Pb2SSeTe2 (C2/m)

Pb2SSeTe2 was derived from Sn2SSeTe2 (C2/m; itself made from SnS2 by substitution) by replacing Sn by Pb.

The geometry is from PBE (VASP, 500 eV cutoff) under symmetry constraints. Single-point runs followed with rSCAN (VASP). Values from the machine-learned potential SevenNet-0 follow a separate relaxation.

Computing times, on virtual CPUs of a shared server
Method | k-points | One run
PBE (VASP) | 5×5×4 | 3.6 min on 4 CPUs
rSCAN (VASP) | 5×5×4 | 3.9 min on 12 CPUs
SevenNet-0 | n/a | under 1 s on 1 CPU
One run is the wall time to compute the 12-atom cell from scratch, at fixed geometry with those k-points, plus any analysis of its bands, orbitals and charges, which differs between methods.

A machine-learned potential finds that this structure, once disturbed, distorts and gains at least 161 meV per atom. The density of states is a broadened average over interpolated bands, and can be 20% or more from the value at the Fermi level itself. The formation energy's elemental references include the S8 molecule.

Method | Formation energy (eV/atom) | Volume per atom (Å³) | Bulk modulus (GPa) | Density of states within 0.4 eV of E_F (states/eV per atom)
PBE | −0.029 | 34.93 | n/a | 0.47
SevenNet-0 | −0.093 | 37.69 | 12 | n/a
rSCAN | n/a | n/a | n/a | 0.39

It has no band gap in PBE.

At 0 K, SevenNet-0 finds a vibration that is very soft or unstable.

The crystal is monoclinic (C2/m). Its primitive cell in extended XYZ format, in Å:
12
Lattice="7.6331 -3.6289 -0.3803 7.6331 3.6289 -0.3803 -5.4517 0 7.8372" pbc="T T T"
S -0.134 0 5.244
S 9.949 0 1.833
Se 2.294 0 1.975
Se 7.521 0 5.101
Pb 0 0 0
Pb -2.726 0 3.919
Pb 1.091 -1.814 3.728
Pb 1.091 1.814 3.728
Te 6.119 -1.423 1.465
Te 6.119 1.423 1.465
Te 3.696 1.423 5.612
Te 3.696 -1.423 5.612